Orthorhombic KCr3TaO9 from first principles

The starting structure is that of KTi3NbO9 (Pmn21), with Ti replaced by Cr, and Nb replaced by Ta.

Method
VASP relaxed the atoms and the lattice in PBE+U, with PBE PAW potentials (O, K_sv, Cr_pv, Ta_pv), a 520 eV cutoff, Gaussian smearing of 0.05 eV, U = 3.7 eV on Cr d and 6×4×2 k-points along the computed cell's own vectors. r2SCAN was run once at that geometry, with no U, from the same starting spins. Its potential for Cr has the 3p shell in the core. The spins are collinear and spin–orbit coupling is left out, so no moment has an orbital part. An atom's moment is the part within a sphere round it, so the atoms' moments needn't add up to the cell's. In a test, such moments on V to Ni lay typically 0.2 to 0.4 μB from measured ordered moments. In a test, a search of spin orders like the one below ended with antiparallel spins for three in four known antiferromagnets, and with parallel ones for seven in eight ferromagnets.

Computing times, on virtual CPUs of a shared server
Method | k-points | Work | Runs | Total CPU time
PBE+U (VASP) | 6×4×2 | 1 cell of 28 atoms, relaxed | 7 | 11 h
r2SCAN (VASP) | 6×4×2 | 1 cell of 28 atoms, fixed geometry | 1 | 2.7 h
A total includes any relaxation, mostly from another method's geometry, and further runs for band edges, spin states, other properties or references, whose cells and meshes can differ.

The PBE+U formation energy is against the pure elements, each relaxed by the same method but with no U on Cr. It includes the fitted corrections of Wang et al. (2021) that the Materials Project uses: −0.687 eV for each O and −1.999 eV for each Cr. In a test on known compounds, such values lay typically 0.05 eV per atom from measured enthalpies, and over 0.18 in one case of ten. It doesn't show whether the crystal is stable against other compounds.

Structure
The crystal is orthorhombic, Pmn21 (No. 31), with a = 3.913 Å, b = 6.229 Å, c = 14.706 Å. These and the sites are of the conventional cell, and the computed one has 28 atoms.

Element | Site | Position | Spin moment in PBE+U (μB) | Spin moment in r2SCAN (μB)
O | 2a | 0, 0.6420, 0.9914 | −0.05 | −0.01
O | 2a | 0, 0.6465, 0.5128 | −0.05 | −0.02
O | 2a | 0, 0.8479, 0.2476 | −0.02 | −0.01
O | 2a | 0, 0.0650, 0.4170 | −0.07 | −0.05
O | 2a | 0, 0.0612, 0.0847 | −0.30 | −0.31
O | 2a | 0, 0.4627, 0.3544 | −0.03 | −0.01
O | 2a | 0, 0.4752, 0.1461 | −0.21 | −0.15
O | 2a | 0, 0.2429, 0.9051 | −0.03 | −0.01
O | 2a | 0, 0.2433, 0.5939 | −0.15 | −0.13
K | 2a | 0, 0.7470, 0.7517 | 0.00 | 0.00
Cr | 2a | 0, 0.3240, 0.4700 | 2.20 | 2.12
Cr | 2a | 0, 0.3208, 0.0380 | 2.23 | 2.10
Cr | 2a | 0, 0.7655, 0.1179 | 2.42 | 2.35
Ta | 2a | 0, 0.7721, 0.3695 | 0.04 | 0.06

Results
Net spin moment of the 28-atom cell: PBE+U gives 12.00 μB, r2SCAN gives 12.00 μB
Formation energy: PBE+U gives −2.362 eV/atom
Volume: PBE+U gives 12.80 Å³ per atom

In PBE+U the state given has parallel spins, and a gap at the computed k-points. Its spins started with sizes of 4 μB on Cr. The crystal was first relaxed from a start with parallel spins, and two other patterns of signs were then tried at that geometry. The first state is the one given. The nearest other had antiparallel spins that don't cancel, with a net moment of 4.00 μB for this cell, and lay 27 meV per atom of Cr above it. An order that wasn't tried may lie lower. The relaxation kept the symmetry of the atoms and their starting spins. Any distortions of under 0.02 Å were then averaged out.